AlPb2NbO6 (Amm2)

AlPb2NbO6 was derived from ScPb2NbO6 (Pmm2; itself made from PbTiO3 by substitution) by replacing Sc by Al, then rearranging the Al and Nb atoms into a pattern of space group Amm2.

How was it computed?
We optimised the atoms and lattice with plane-wave PBE in Quantum ESPRESSO, keeping the symmetry. We then ran the hybrid HSE06 (our DFT code) on the result.

Computing times, on virtual CPUs of a shared Intel Xeon (Granite Rapids) server
Method | k-points | One run
PBE (Quantum ESPRESSO) | 4×4×3 | not given
r2SCAN (our DFT code) | 4×4×3 | 79 s on 1 CPU
HSE06 (our DFT code) | 2×2×2 | 2.2 min on 1 CPU
One run is the wall time to compute the 20-atom cell from scratch, at fixed geometry with those k-points, plus any analysis of its bands, orbitals and charges, which differs between methods.

Spin-orbit coupling is left out of the properties listed below, though the crystal holds Pb.

What does the calculation predict?
Band gap (eV): PBE gives 2.15, HSE06 gives 3.15
Formation energy (eV/atom): PBE gives −2.106
Volume per atom (Å³): PBE gives 12.64
Harmonic-mean hole mass (m_e): PBE gives 0.57

In PBE the valence edge is mainly O p and Pb s; the conduction edge is mainly Nb d and O p.

What is known of its stability?
At 0 K, PBE in our DFT code finds no imaginary vibration at the zone centre, though the machine-learned potential SevenNet-0+D3(BJ) finds it unstable, with imaginary vibration at the zone centre (down to 50i cm⁻¹). In PBE another ordering, of space group I4mm, lies 25 meV/atom lower.

Where are the atoms?
The crystal is orthorhombic (Amm2). Its 20-atom cell in POSCAR format:
AlPb2NbO6
1.0
-3.9607 3.954 0
-3.9607 -3.954 0
0 0 8.071
O Al Nb Pb
12 2 2 4
Direct
0.5004 0.0004 0.75
0.0175 0.5175 0.75
0.759 0.7644 0
0.2644 0.259 0
0.2664 0.7664 0
0.7641 0.2641 0
0.5004 0.0004 0.25
0.0175 0.5175 0.25
0.759 0.7644 0.5
0.2644 0.259 0.5
0.2664 0.7664 0.5
0.7641 0.2641 0.5
0.5241 0.0241 0.5
0.5241 0.0241 0
0.0095 0.5095 0.5
0.0095 0.5095 0
0.5199 0.5649 0.75
0.0649 0.0199 0.75
0.5199 0.5649 0.25
0.0649 0.0199 0.25